Computed properties of CeRuCr (Imma)

CeRuCr was derived from CeRuFe (Imma; itself made from CeRu2 by substitution) by replacing Fe by Cr.

How was it computed?
We optimised the atoms and lattice with plane-wave PBEsol in VASP, keeping the symmetry. For comparison we relaxed it with the machine-learned potential PET-OMat-S.

Computing times, on virtual CPUs of a shared Intel Xeon server
Method | k-points | One run
PBEsol (VASP) | 11×11×11 | 3 min on 8 CPUs
PET-OMat-S | n/a | under 1 s on 1 CPU
One run is the wall time to compute the 6-atom cell from scratch, at fixed geometry with those k-points, plus any analysis of its bands, orbitals and charges, which differs between methods.

The properties listed below are for a state without spin. A further run found that under PBEsol a magnetic state lies lower, so the missing moment comes from the set-up and isn't that functional's prediction. Bulk CeRuCr was computed without spin, since parallel spins gain little or nothing in it. At its relaxed geometry under PBEsol, an antiparallel start keeps its moments and ends about 25 meV per magnetic atom lower, so the moment, gap and stability given are not the ground state's. The density of states is a broadened average over interpolated bands, and can be 20% or more from the value at the Fermi level itself.

Where are the atoms?
{"space_group": "Imma (No. 74)", "abc_angstrom": [4.488, 5.683, 7.739], "angles": [90, 90, 90], "sites": [["Cr", "4d", 0.25, 0.25, 0.75], ["Ru", "4a", 0, 0, 0], ["Ce", "4e", 0, 0.25, 0.3737]]}

What is known of its stability?
At 0 K, PET-OMat-S finds it unstable, with imaginary vibration at the zone centre (down to 92i cm⁻¹).

What does the calculation predict?
Method | Formation energy (eV/atom) | Volume per atom (Å³) | Bulk modulus (GPa) | Density of states at E_F (states/eV per atom)
PBEsol | −0.058 | 16.45 | n/a | 1.43
PET-OMat-S | −0.081 | 17.23 | 125 | n/a

It has no band gap in PBEsol, and the states at the Fermi level are mainly Cr d and Ce f.